Sc2InSe (R-3m)

The starting structure is a calculated one from the Alexandria database (agm003180515).

Method
Our DFT code relaxed the cell in r2SCAN, with our DFT code's soft PAW datasets, plane waves to 500 eV, Gaussian smearing of 0.1 eV. That geometry also served for the hybrid HSE06 (our DFT code). A copy was also relaxed with PBEsol (our DFT code) and the machine-learned potential SevenNet-0.

Computing times, on virtual CPUs of a shared AMD EPYC server
Method | k-points | One run
r2SCAN (our DFT code) | 11×11×11 | 41 s on 1 CPU
r2SCAN (VASP) | 11×11×11 | not given
PBEsol (our DFT code) | 11×11×11 | 27 s on 1 CPU
r2SCAN+SOC (our DFT code) | 11×11×11 | 2.6 min on 2 CPUs
mBEEF (VASP) | 11×11×11 | not given
HSE06 (our DFT code) | 10×10×10 | 39 s on 8 CPUs
HISS (our DFT code) | 10×10×10 | 34 s on 8 CPUs
SevenNet-0 | n/a | under 1 s on 1 CPU
One run is the wall time to compute the 4-atom cell from scratch, at fixed geometry with those k-points, plus any analysis of its bands, orbitals and charges, which differs between methods.

The Fermi velocity is from interpolated bands, which at times puts it 10 to 20% too low. HSE06 tends to make a metal's bands too wide and its moments too large, so a GGA is often nearer to measurement. The density of states is a broadened average over interpolated bands, and can be 20% or more from the value at the Fermi level itself.

Properties
Property | r2SCAN | HSE06 | PBEsol | SevenNet-0
Formation energy (eV/atom) | −1.150 | n/a | −1.051 | −1.053
Volume per atom (Å³) | 22.40 | n/a | 21.66 | 22.51
Bulk modulus (GPa) | n/a | n/a | 76 | 75
Density of states at E_F (states/eV per atom) | 0.53 | 0.44 | 0.55 | n/a
Shear modulus (GPa) | n/a | n/a | 39 | 28
Debye temperature from elasticity (K) | n/a | n/a | 318 | 272
Highest phonon at Γ (cm⁻¹) | n/a | n/a | 278 | 256
Mean Fermi velocity (10⁵ m/s) | 4.1 | 5.0 | 3.8 | n/a

It has no band gap in r2SCAN, and the states at the Fermi level are mainly Sc d. It has none in HSE06 or HISS either.

Stability
At 0 K, PBEsol finds no imaginary vibration at the zone centre.

Structure
data_Sc2InSe
_symmetry_space_group_name_H-M 'R-3m'
_symmetry_Int_Tables_number 166
_cell_length_a 3.688
_cell_length_b 3.688
_cell_length_c 22.82
_cell_angle_alpha 90
_cell_angle_beta 90
_cell_angle_gamma 120
loop_
_atom_site_label
_atom_site_fract_x
_atom_site_fract_y
_atom_site_fract_z
Sc1 0 0 0.2387
Se1 0 0 0.5
In1 0 0 0